Relaxed structures: NbW3Se7Te

In NbW3Se7Te, every W atom was replaced by Mo or Sn. Each began in the structure of NbW3Se7Te, and the atoms and the lattice relaxed within its symmetry.

NbW3Se7Te (P3m1), relaxed in rev-vdW-DF2 (VASP):
{"group": "P3m1", "cell": {"a": 3.367, "c": 26.182}, "sites": [["Nb", "1b", "1/3", "2/3", 0.1286], ["Se", "1b", "1/3", "2/3", 0.3126], ["Se", "1b", "1/3", "2/3", 0.4396], ["Se", "1b", "1/3", "2/3", 0.8056], ["Se", "1c", "2/3", "1/3", 0.0632], ["Se", "1c", "2/3", "1/3", 0.194], ["Se", "1c", "2/3", "1/3", 0.56], ["Se", "1c", "2/3", "1/3", 0.687], ["Te", "1b", "1/3", "2/3", 0.9413], ["W", "1b", "1/3", "2/3", 0.6235], ["W", "1c", "2/3", "1/3", 0.3761], ["W", "1c", "2/3", "1/3", 0.8684]]}

NbSn3Se7Te (P3m1), unstable to distortion according to a learned potential, relaxed in rev-vdW-DF2 (VASP):
{"group": "P3m1", "cell": {"a": 3.75, "c": 24.3}, "sites": [["Nb", "1b", "1/3", "2/3", 0.1324], ["Se", "1b", "1/3", "2/3", 0.3071], ["Se", "1b", "1/3", "2/3", 0.452], ["Se", "1b", "1/3", "2/3", 0.792], ["Se", "1c", "2/3", "1/3", 0.0682], ["Se", "1c", "2/3", "1/3", 0.1968], ["Se", "1c", "2/3", "1/3", 0.5468], ["Se", "1c", "2/3", "1/3", 0.6918], ["Sn", "1b", "1/3", "2/3", 0.6196], ["Sn", "1c", "2/3", "1/3", 0.3783], ["Sn", "1c", "2/3", "1/3", 0.8631], ["Te", "1b", "1/3", "2/3", 0.9521]]}
